Relaxed structures: Pt3PdSi4

Biaxial strain was applied to Pt3PdSi4 in the (100) plane. Positive strain is tensile. Indices refer to the conventional cell of the ordered crystal (Pm). The atoms and the rest of the lattice relaxed, so that the only stress is the imposed one.

Pt3PdSi4 (Pm), -1.2% biaxial strain in the (100) plane, relaxed in PBEsol (VASP):
{"group": "Pm", "cell": {"a": 5.641, "b": 3.524, "c": 5.884, "beta": 90.07}, "sites": [["Pd", "1a", 0.0016, 0, 0.1926], ["Pt", "1a", 0.5009, 0, 0.3052], ["Pt", "1b", 0.4981, 0.5, 0.6908], ["Pt", "1b", 0.9991, 0.5, 0.8119], ["Si", "1a", 0.1774, 0, 0.5813], ["Si", "1a", 0.679, 0, 0.9184], ["Si", "1b", 0.324, 0.5, 0.0806], ["Si", "1b", 0.8199, 0.5, 0.4192]]}

Pt3PdSi4 (Pm), +1.2% biaxial strain in the (100) plane, relaxed in PBEsol (VASP):
{"group": "Pm", "cell": {"a": 5.516, "b": 3.61, "c": 6.027, "beta": 90.11}, "sites": [["Pd", "1a", 0.9999, 0, 0.1924], ["Pt", "1a", 0.4995, 0, 0.305], ["Pt", "1b", 0.0008, 0.5, 0.811], ["Pt", "1b", 0.4999, 0.5, 0.6918], ["Si", "1a", 0.1782, 0, 0.5826], ["Si", "1a", 0.6797, 0, 0.9166], ["Si", "1b", 0.3235, 0.5, 0.083], ["Si", "1b", 0.8186, 0.5, 0.4175]]}

Pt3PdSi4 (Pm), +2.4% biaxial strain in the (100) plane, relaxed in PBEsol (VASP):
{"group": "Pm", "cell": {"a": 5.457, "b": 3.653, "c": 6.099, "beta": 90.14}, "sites": [["Pd", "1a", 0.9992, 0, 0.1925], ["Pt", "1a", 0.4989, 0, 0.3046], ["Pt", "1b", 0.0016, 0.5, 0.8103], ["Pt", "1b", 0.5007, 0.5, 0.6926], ["Si", "1a", 0.1789, 0, 0.5833], ["Si", "1a", 0.6805, 0, 0.9156], ["Si", "1b", 0.3226, 0.5, 0.0844], ["Si", "1b", 0.8175, 0.5, 0.4166]]}

Pt3PdSi4 (Pm), +2.4% biaxial strain in the (100) plane, other dimensions held, relaxed in PBEsol (VASP):
{"group": "Pm", "cell": {"a": 5.575, "b": 3.653, "c": 6.099, "beta": 90.09}, "sites": [["Pd", "1a", 0.9965, 0, 0.1941], ["Pt", "1a", 0.4962, 0, 0.3031], ["Pt", "1b", 0.0044, 0.5, 0.8093], ["Pt", "1b", 0.5031, 0.5, 0.6936], ["Si", "1a", 0.1809, 0, 0.5832], ["Si", "1a", 0.6822, 0, 0.9159], ["Si", "1b", 0.3215, 0.5, 0.0833], ["Si", "1b", 0.8153, 0.5, 0.4175]]}
